Computed properties of Zn2NiSi (P63/mmc)

This crystal was built from Mg2NiSi (P63/mmc) by replacing Mg by Zn.

Method
Our DFT code relaxed the cell in r2SCAN, with our DFT code's soft PAW datasets, plane waves to 500 eV, Gaussian smearing of 0.1 eV. That geometry also served for the hybrid HSE06 (our DFT code). A copy was also relaxed with PBEsol (our DFT code).

Computing times, on virtual CPUs of a shared Intel Xeon server
Method | k-points | One run
r2SCAN (our DFT code) | 11×11×5 | 59 s on 1 CPU
r2SCAN (VASP) | 11×11×5 | not given
PBEsol (our DFT code) | 11×11×5 | 40 s on 1 CPU
r2SCAN+rVV10 (our DFT code) | 11×11×5 | 35 s on 1 CPU
MS-PBEl (VASP) | 11×11×5 | not given
HSE06 (our DFT code) | 9×9×4 | 93 s on 4 CPUs
HISS (our DFT code) | 9×9×4 | 93 s on 4 CPUs
PBEsol+DMFT (w2dynamics) | 14×14×6 | not given
One run is the wall time to compute the 8-atom cell from scratch, at fixed geometry with those k-points, plus any analysis of its bands, orbitals and charges, which differs between methods. DMFT's k-points and times are for primitive cells, which can have fewer atoms, and one run covers its bands and all the iterations of its loop.

The properties listed below are for a state with no moment on Ni. The resistivity is only the part that phonons cause in a perfect, ordered crystal, by the Boltzmann equation with harmonic phonons and no thermal expansion. In tests, half of 74 compounds measured 1.1 to 2 times r2SCAN's value, or 1.2 to 2.1 times PBEsol's, in part from their defects. A quarter measured more, carbides often several times as much, and a few about a third less than was computed. The mean over directions is the inverse of the mean conductivity, and is near a polycrystal's value. HSE06 tends to make a metal's bands too wide and its moments too large, so a GGA is often nearer to measurement. The density of states is a broadened average over interpolated bands, and can be 20% or more from the value at the Fermi level itself.

Properties
Property | Method and value
Formation energy (eV/atom) | r2SCAN gives −0.189, PBEsol gives −0.236
Volume per atom (Å³) | r2SCAN gives 13.11, PBEsol gives 12.98
Resistivity from phonons at 300 K (mean over directions), in μΩ cm | PBEsol gives 11.0
Bulk modulus (GPa) | PBEsol gives 139
Density of states at E_F (states/eV per atom) | r2SCAN gives 0.28, HSE06 gives 0.22, PBEsol gives 0.29
Shear modulus (GPa) | PBEsol gives 53

It has no band gap in r2SCAN. It has none in HSE06 or HISS either. Dynamical mean-field theory (PBEsol+DMFT in w2dynamics; U = 8.5 eV and J = 0.93 eV on Ni d) describes the paramagnet at 600 K. Such results depend on U and J. The paramagnet is a Fermi liquid. It has a mass enhancement of 1.1 and no large unscreened d moment.

Stability
At 0 K, PBEsol finds no imaginary vibration in a supercell of 256 atoms.

Structure
The crystal is hexagonal, P63/mmc (No. 194), with a = 3.953 Å, c = 7.750 Å. Its sites are Zn 4f (2/3, 1/3, 0.078); Si 2b (0, 0, 1/4); Ni 2c (1/3, 2/3, 1/4).